NiAgIn3 (P3m1)

The starting structure is that of Ni2In3 (P-3m1), with 1/2 of the Ni replaced by Ag in one ordered arrangement.

Structure relaxed by PBE in the program Quantum ESPRESSO. Relaxed separately: the machine-learned potential PET-OMat-S.

Computing times, on virtual CPUs of a shared server
Method | k-points | One run
PBE (Quantum ESPRESSO) | 10×10×7 | 1.7 min on 8 CPUs
PET-OMat-S | n/a | under 1 s on 1 CPU
One run is the wall time to compute the 5-atom cell from scratch, at fixed geometry with those k-points, plus any analysis of its bands, orbitals and charges, which differs between methods.

The density of states is a broadened average over interpolated bands, and can be 20% or more from the value at the Fermi level itself. The properties listed below are for a state with no moment on Ni.

Trigonal, P3m1 (No. 156), with a = 4.643 Å, c = 5.535 Å
Ni 1a (0, 0, 0.129)
Ag 1b (1/3, 2/3, 0.845)
In 1b (1/3, 2/3, 0.346), 1a (0, 0, 0.626), 1c (2/3, 1/3, 0.054)

Property | Method and value
Formation energy (eV/atom) | PBE gives −0.047, PET-OMat-S gives −0.057
Volume per atom (Å³) | PBE gives 20.67, PET-OMat-S gives 20.61
Bulk modulus (GPa) | PET-OMat-S gives 68
Density of states at E_F (states/eV per atom) | PBE gives 0.29
Highest phonon at Γ (cm⁻¹) | PET-OMat-S gives 189

It has no band gap in PBE, and the states at the Fermi level are mainly In p and Ni d.

At 0 K, PBE in the program VASP finds no imaginary vibration at the zone centre.